Relaxed structures: Cu2ZnSiS2Te2

In Cu2ZnSiS2Te2, one S atom in 8 was replaced by As, Se or Br. All runs used one cell of 32 atoms, in which the atoms and the lattice relaxed.

Cu2ZnSiS2Te2 (C2), relaxed in PBEsol:
{"group": "C2", "cell": {"a": 12.256, "b": 5.565, "c": 5.557, "beta": 115.54}, "sites": [["Cu", "4c", 0.2495, 0.997, 0.3072], ["S", "4c", 0.1213, 0.2447, 0.3826], ["Si", "2b", 0, 0.039, 0.5], ["Te", "4c", 0.135, 0.7659, 0.873], ["Zn", "2a", 0, 0.4717, 0]]}

Cu2ZnSiS2Te2 (C2), relaxed in r2SCAN+D3(BJ):
{"group": "C2", "cell": {"a": 12.326, "b": 5.57, "c": 5.543, "beta": 115.38}, "sites": [["Cu", "4c", 0.2495, 0.9977, 0.3068], ["S", "4c", 0.1193, 0.2435, 0.3824], ["Si", "2b", 0, 0.0382, 0.5], ["Te", "4c", 0.1338, 0.7664, 0.8714], ["Zn", "2a", 0, 0.4726, 0]]}

As substituting for S in Cu2ZnSiS2Te2 (C2), 1 in 8, relaxed in r2SCAN:
32
Lattice="-2.3975 5.5702 5.012 -2.4285 -5.6219 5.0543 12.508 0.0342 0.0633" pbc="T T T"
Cu 2.393 -0.009 1.594
S 0.556 1.346 1.924
As 6.922 -1.365 1.952
Si 5.03 -2.559 2.555
Si 11.3 0.232 2.568
S 3.215 -1.461 3.16
S 9.568 1.427 3.153
Cu 1.417 -2.82 3.522
Cu 1.494 2.748 3.501
Cu 7.773 0.077 3.594
Te 5.755 -4.108 4.425
Te -0.48 -1.333 4.381
Te 5.8 1.474 4.424
Te -0.372 4.27 4.393
Zn -2.349 2.635 5.042
Zn 3.839 5.43 5.018
Zn 10.065 -2.948 5.109
Zn 3.801 -0.183 5.076
Te 1.817 -4.117 5.716
Te 1.841 1.46 5.705
Te 8.165 4.287 5.688
Te 8.1 -1.297 5.753
Cu 6.208 -2.82 6.603
Cu -0.041 -0.043 6.563
Cu 6.313 2.743 6.608
S 4.385 -1.461 7.014
S -1.85 1.31 6.971
Si 2.61 -2.6 7.574
Si -3.602 0.148 7.574
S 0.835 -1.474 8.133
S 7.128 1.317 8.198
Cu 5.276 -0.005 8.581

As substituting for S in Cu2ZnSiS2Te2 (C2), 1 in 8, relaxed in PBEsol:
32
Lattice="-2.3838 5.526 4.9872 -2.4175 -5.5818 5.033 12.3838 0.0371 0.0341" pbc="T T T"
Cu 2.359 -0.013 1.589
As 6.873 -1.339 1.925
S 0.57 1.342 1.91
Si 4.975 -2.531 2.528
Si 11.18 0.235 2.528
S 3.15 -1.446 3.138
S 9.449 1.444 3.11
Cu 1.391 -2.808 3.493
Cu 1.476 2.715 3.469
Cu 7.712 0.095 3.564
Te 5.693 -4.083 4.395
Te -0.478 -1.334 4.368
Te 5.74 1.455 4.396
Te -0.355 4.231 4.381
Zn 3.751 -0.189 5.039
Zn -2.331 2.614 5.021
Zn 3.78 5.388 4.967
Zn 9.951 -2.932 5.059
Te 8.058 4.25 5.624
Te 1.767 -4.094 5.672
Te 7.992 -1.291 5.686
Te 1.797 1.441 5.66
Cu -0.061 -0.049 6.53
Cu 6.125 -2.797 6.551
Cu 6.252 2.709 6.56
S -1.825 1.305 6.932
S 4.352 -1.44 6.963
Si 2.568 -2.578 7.526
Si -3.583 0.142 7.542
S 0.778 -1.458 8.084
S 7.012 1.308 8.139
Cu 5.202 -0.012 8.513

As substituting for S in Cu2ZnSiS2Te2 (C2), 1 in 8, relaxed in r2SCAN+D3(BJ):
32
Lattice="-2.3829 5.5339 4.9787 -2.4143 -5.5868 5.0222 12.4399 0.0346 0.066" pbc="T T T"
Cu 2.378 -0.008 1.59
As 6.887 -1.352 1.938
S 0.554 1.339 1.909
Si 5.004 -2.541 2.54
Si 11.238 0.23 2.554
S 3.196 -1.45 3.144
S 9.516 1.424 3.138
Cu 1.411 -2.803 3.496
Cu 1.489 2.726 3.474
Cu 7.737 0.08 3.572
Te 5.726 -4.084 4.4
Te -0.477 -1.328 4.355
Te 5.77 1.462 4.4
Te -0.364 4.24 4.368
Zn 3.784 -0.183 5.046
Zn -2.331 2.618 5.011
Zn 3.815 5.397 4.98
Zn 10.01 -2.93 5.08
Te 8.12 4.257 5.649
Te 1.807 -4.093 5.678
Te 8.054 -1.291 5.715
Te 1.832 1.447 5.667
Cu -0.042 -0.044 6.525
Cu 6.174 -2.803 6.567
Cu 6.282 2.723 6.571
S -1.837 1.302 6.924
S 4.366 -1.45 6.969
Si 2.599 -2.584 7.527
Si -3.581 0.144 7.526
S 0.829 -1.464 8.082
S 7.089 1.309 8.151
Cu 5.251 -0.006 8.523

Se substituting for S in Cu2ZnSiS2Te2 (C2), 1 in 8, relaxed in r2SCAN:
32
Lattice="-2.4117 5.6223 5.0478 -2.4201 -5.63 5.0523 12.4431 0.0093 0.0252" pbc="T T T"
Cu 2.365 -0.014 1.563
Se 6.835 -1.419 1.945
S 0.558 1.361 1.938
Si -1.208 0.218 2.523
Si 4.954 -2.618 2.555
S 3.203 -1.458 3.142
S 9.503 1.419 3.131
Cu 1.402 -2.835 3.519
Cu 1.445 2.788 3.511
Cu 7.728 0.096 3.612
Te 5.76 -4.125 4.415
Te -0.469 -1.317 4.393
Te 5.758 1.497 4.406
Te -0.413 4.312 4.41
Zn 3.781 5.505 4.989
Zn 10.018 -2.967 5.08
Zn 3.791 -0.158 5.066
Zn -2.389 2.67 5.06
Te 1.808 -4.123 5.715
Te 8.058 -1.303 5.733
Te 1.812 1.487 5.711
Te 8.076 4.326 5.713
Cu 6.162 -2.809 6.598
Cu -0.068 -0.022 6.581
Cu 6.29 2.721 6.585
S 4.353 -1.447 7.001
S -1.864 1.354 6.989
Si 2.59 -2.599 7.581
Si -3.613 0.192 7.589
S 0.815 -1.459 8.147
S 7.066 1.34 8.205
Cu 5.232 -0.011 8.573

Se substituting for S in Cu2ZnSiS2Te2 (C2), 1 in 8, relaxed in PBEsol:
32
Lattice="-2.4002 5.5839 5.0291 -2.4088 -5.592 5.0339 12.302 0.0096 -0.0144" pbc="T T T"
Cu 2.33 -0.019 1.556
Se 6.778 -1.401 1.909
S 0.572 1.36 1.925
Si 4.889 -2.594 2.527
Si 11.098 0.232 2.501
S 3.128 -1.439 3.12
S 9.362 1.428 3.085
Cu 1.376 -2.821 3.493
Cu 1.422 2.763 3.483
Cu 7.634 0.093 3.56
Te 5.693 -4.102 4.385
Te -0.468 -1.315 4.382
Te 5.689 1.479 4.373
Te -0.405 4.278 4.401
Zn 3.719 5.464 4.945
Zn 9.888 -2.954 5.024
Zn 3.73 -0.163 5.029
Zn -2.376 2.65 5.044
Te 7.953 4.292 5.648
Te 1.755 -4.102 5.671
Te 7.938 -1.298 5.665
Te 1.761 1.472 5.666
Cu 6.07 -2.791 6.546
Cu 6.198 2.695 6.535
Cu -0.093 -0.025 6.552
S 4.309 -1.426 6.951
S -1.84 1.355 6.956
Si 2.538 -2.576 7.533
Si -3.595 0.193 7.562
S 0.752 -1.441 8.101
S 6.934 1.336 8.144
Cu 5.147 -0.014 8.508

Se substituting for S in Cu2ZnSiS2Te2 (C2), 1 in 8, relaxed in r2SCAN+D3(BJ):
32
Lattice="-2.3973 5.5876 5.0154 -2.4055 -5.5955 5.0202 12.3696 0.0091 0.0255" pbc="T T T"
Cu 2.349 -0.014 1.559
Se 6.798 -1.407 1.93
S 0.558 1.355 1.923
Si 4.926 -2.602 2.54
Si 11.169 0.226 2.532
S 3.182 -1.446 3.125
S 9.445 1.415 3.113
Cu 1.396 -2.818 3.493
Cu 1.439 2.769 3.484
Cu 7.684 0.096 3.585
Te 5.729 -4.102 4.39
Te -0.465 -1.311 4.367
Te 5.724 1.485 4.381
Te -0.408 4.283 4.385
Zn 9.958 -2.949 5.049
Zn 3.768 -0.158 5.034
Zn -2.373 2.653 5.029
Zn 3.757 5.471 4.955
Te 1.796 -4.1 5.676
Te 8.009 -1.297 5.694
Te 1.801 1.476 5.672
Te 8.027 4.296 5.673
Cu -0.07 -0.022 6.543
Cu 6.251 2.703 6.548
Cu 6.124 -2.792 6.561
S -1.851 1.348 6.942
S 4.331 -1.435 6.955
Si 2.575 -2.583 7.533
Si -3.592 0.19 7.541
S 0.807 -1.448 8.097
S 7.021 1.333 8.156
Cu 5.204 -0.011 8.514

Br substituting for S in Cu2ZnSiS2Te2 (C2), 1 in 8, relaxed in r2SCAN:
32
Lattice="-2.4463 5.5768 5.038 -2.5205 -5.631 5.0634 12.7046 0.0804 -0.0146" pbc="T T T"
Cu 2.35 -0.032 1.61
Br 7.324 -1.209 1.777
S 0.544 1.343 1.935
Si 4.836 -2.45 2.548
Si -1.224 0.194 2.52
S 9.778 1.524 3.076
S 2.983 -1.477 3.257
Cu 1.497 2.747 3.503
Cu 1.253 -2.912 3.625
Cu 8.014 0.294 3.689
Te 5.829 -4.019 4.343
Te -0.597 -1.355 4.426
Te 5.826 1.416 4.378
Te -0.358 4.289 4.394
Zn 10.144 -2.931 5.043
Zn 3.738 -0.166 5.094
Zn -2.333 2.65 5.062
Te 8.382 4.367 5.591
Te 8.181 -1.277 5.691
Te 1.761 1.454 5.72
Te 1.797 -4.219 5.771
Cu 6.704 2.669 6.406
Cu 6.229 -2.755 6.55
Cu -0.114 -0.069 6.597
S 4.374 -1.459 7.01
S -1.944 1.292 6.995
Si 2.612 -2.627 7.582
Si -3.711 0.139 7.583
S 7.206 1.344 8.141
S 0.807 -1.514 8.153
Cu 5.293 0.062 8.511
Zn 1.402 -0.023 9.883

Br substituting for S in Cu2ZnSiS2Te2 (C2), 1 in 8, relaxed in PBEsol:
32
Lattice="-2.4327 5.5418 5.0197 -2.5013 -5.592 5.0437 12.5394 0.0745 -0.0545" pbc="T T T"
Cu 2.312 -0.043 1.604
Br 7.208 -1.213 1.756
S 0.557 1.342 1.921
Si 4.794 -2.43 2.519
Si -1.218 0.197 2.514
S 9.615 1.526 3.029
S 2.927 -1.462 3.233
Cu 1.468 2.719 3.474
Cu 1.232 -2.897 3.596
Cu 7.897 0.271 3.626
Te 5.756 -4.008 4.319
Te 5.748 1.4 4.342
Te -0.587 -1.346 4.419
Te -0.348 4.26 4.383
Zn 10.002 -2.922 4.985
Zn -2.318 2.633 5.044
Zn 3.68 -0.171 5.052
Te 8.239 4.333 5.529
Te 8.047 -1.276 5.623
Te 1.735 -4.197 5.727
Te 1.715 1.442 5.678
Cu 6.572 2.659 6.362
Cu 6.129 -2.741 6.5
Cu -0.134 -0.064 6.575
S 4.333 -1.433 6.956
S -1.913 1.298 6.961
Si 2.561 -2.602 7.529
Si -3.688 0.147 7.554
S 0.739 -1.501 8.102
S 7.055 1.343 8.077
Cu 5.204 0.057 8.444
Zn 1.334 -0.021 9.809

Br substituting for S in Cu2ZnSiS2Te2 (C2), 1 in 8, relaxed in r2SCAN+D3(BJ):
32
Lattice="-2.4345 5.5373 5.0052 -2.5114 -5.5894 5.0271 12.6566 0.0831 -0.0119" pbc="T T T"
Cu 2.335 -0.031 1.612
Br 7.343 -1.178 1.756
S 0.541 1.336 1.918
Si 4.802 -2.414 2.522
Si -1.221 0.191 2.501
S 9.744 1.524 3.058
S 2.953 -1.47 3.251
Cu 1.498 2.725 3.472
Cu 1.236 -2.904 3.609
Cu 7.986 0.299 3.662
Te 5.811 -3.975 4.304
Te -0.601 -1.348 4.401
Te 5.8 1.396 4.353
Te -0.345 4.259 4.369
Zn 10.099 -2.908 5.009
Zn -2.309 2.633 5.026
Zn 3.72 -0.16 5.067
Te 8.364 4.34 5.544
Te 1.79 -4.2 5.738
Te 8.147 -1.267 5.652
Te 1.744 1.441 5.681
Cu 6.689 2.654 6.356
Cu 6.201 -2.732 6.508
Cu -0.119 -0.075 6.563
S -1.934 1.284 6.945
S 4.359 -1.445 6.965
Si 2.603 -2.608 7.533
Si -3.696 0.137 7.531
S 0.806 -1.502 8.107
S 7.179 1.341 8.087
Cu 5.276 0.074 8.444
Zn 1.407 -0.015 9.819
